Relaxed structures: Mo

In pure Mo, one Mo atom in 32 was replaced by Mn, Hf or W. All runs used one cell of 32 atoms, in which the atoms and the lattice relaxed.

Hf substituting for Mo in Mo (Im-3m), 1 in 32, relaxed in PBE (GPAW):
{"group": "Fm-3m", "cell": {"a": 12.675}, "sites": [["Hf", "4a", 0, 0, 0], ["Mo", "4b", 0, 0, 0.5], ["Mo", "8c", 0.25, 0.25, 0.25], ["Mo", "24d", 0, 0.25, 0.25], ["Mo", "24e", 0, 0, 0.2508], ["Mo", "32f", 0.1243, 0.1243, 0.3757], ["Mo", "32f", 0.1274, 0.1274, 0.1274]]}

W substituting for Mo in Mo (Im-3m), 1 in 32, relaxed in PBE (GPAW):
{"group": "Fm-3m", "cell": {"a": 12.64}, "sites": [["Mo", "4b", 0, 0, 0.5], ["Mo", "8c", 0.25, 0.25, 0.25], ["Mo", "24d", 0, 0.25, 0.25], ["Mo", "24e", 0, 0, 0.25], ["Mo", "32f", 0.125, 0.125, 0.375], ["Mo", "32f", 0.1251, 0.1251, 0.1251], ["W", "4a", 0, 0, 0]]}
